Crystal record: Ti2CuAl3 (Pm)

Ti2CuAl3 was derived from Ag2CuAl3 (Pm; itself made from Al by substitution) by replacing Ag by Ti.

Method
Structure relaxed by r2SCAN in a DFT program. Relaxed separately: the hybrid HSE06.

Computing times, on virtual CPUs of a shared AMD EPYC server
Method | k-points | One run
r2SCAN | 7×12×6 | 86 s on 1 CPU
r2SCAN+D3(BJ)-ATM | 7×12×6 | 62 s on 1 CPU
HSE06 | 6×10×5 | 1.7 min on 2 CPUs
One run is the wall time to compute the 6-atom cell from scratch, at fixed geometry with those k-points, plus any analysis of its bands, orbitals and charges, which differs between methods.

The cell's proportions changed by 44% as it relaxed. To within 0.02 Å, the relaxed crystal has the higher symmetry Amm2. In a test of crystals so near a higher symmetry, about one in twenty had stopped over 1 meV per atom short of its minimum. The plasma energy is the unscreened one, from the bands' slopes on the Fermi surface, which was sampled on a fine grid of its own, and not on the k-mesh. It is not the plasmon's energy, which is shifted by transitions between bands. Among metals that have been measured, Drude fits to optical data mostly come within 10% of such values for simple and noble metals. They are up to about 40% lower for transition metals and their compounds, and lower still for strongly correlated ones. The mean over directions is a root mean square. The product ρλ of resistivity and mean free path follows from the Fermi surface alone, which was sampled on a fine grid of its own, and not on the k-mesh. It assumes one mean free path λ for all electrons, and gives neither ρ nor λ by itself. The smaller it is, the less resistivity a thin film's or wire's surfaces add. As a guide to real films it is rough: among metals that have been measured, fits to resistivity against thickness match it for some, and are larger for most, at times tenfold. The mean over directions is a harmonic one. HSE06 tends to make a metal's bands too wide and its moments too large, so a GGA is often nearer to measurement.

Structure
data_Ti2CuAl3
_symmetry_space_group_name_H-M 'Pm'
_symmetry_Int_Tables_number 6
_cell_length_a 4.458
_cell_length_b 3.067
_cell_length_c 7.09
_cell_angle_alpha 90
_cell_angle_beta 108.31
_cell_angle_gamma 90
loop_
_atom_site_label
_atom_site_fract_x
_atom_site_fract_y
_atom_site_fract_z
Al1 0.648 0 0.2959
Al2 0.176 0.5 0.3519
Al3 0.3561 0 0.7121
Cu1 0.4982 0.5 0.9968
Ti1 0.9969 0 0.994
Ti2 0.8248 0.5 0.6494

Properties
Property | r2SCAN | HSE06
Formation energy (eV/atom) | −0.272 | −0.262
Volume per atom (Å³) | 15.34 | 15.43
Drude plasma energy (mean over directions), in eV | 3.56 | n/a
Resistivity times mean free path, ρλ (mean over directions), in 10⁻¹⁶ Ω m² | 16.6 | n/a

It has no band gap in r2SCAN, and the states at the Fermi level are mainly Ti d. It has none in HSE06 either. The force field EAM disagrees on the volume per atom, giving 16.69 Å³.

Stability
At 0 K, HSE06 finds no imaginary vibration at the zone centre.